Relaxed structures: Mn3GeC

In Mn3GeC, every Ge atom was replaced by Zn, As or Sn. Each began in the structure of Mn3GeC, and the atoms and the lattice relaxed within its symmetry.

Mn3GeC (Pm-3m), spin-polarized, unstable to distortion according to a learned potential, relaxed in PBE (VASP):
{"group": "Pm-3m", "cell": {"a": 3.79}, "sites": [["C", "1b", 0.5, 0.5, 0.5], ["Ge", "1a", 0, 0, 0], ["Mn", "3c", 0, 0.5, 0.5]]}

Mn3ZnC (Pm-3m), spin-polarized, relaxed in PBE (VASP):
{"group": "Pm-3m", "cell": {"a": 3.869}, "sites": [["C", "1b", 0.5, 0.5, 0.5], ["Mn", "3c", 0, 0.5, 0.5], ["Zn", "1a", 0, 0, 0]]}

Mn3SnC (Pm-3m), spin-polarized, relaxed in PBE (VASP):
{"group": "Pm-3m", "cell": {"a": 3.889}, "sites": [["C", "1b", 0.5, 0.5, 0.5], ["Mn", "3c", 0, 0.5, 0.5], ["Sn", "1a", 0, 0, 0]]}

Mn3SnC (Pm-3m), held on the lattice of Mn3GeC, spin-polarized, relaxed in PBE (VASP):
{"group": "Pm-3m", "cell": {"a": 3.79}, "sites": [["C", "1b", 0.5, 0.5, 0.5], ["Mn", "3c", 0, 0.5, 0.5], ["Sn", "1a", 0, 0, 0]]}
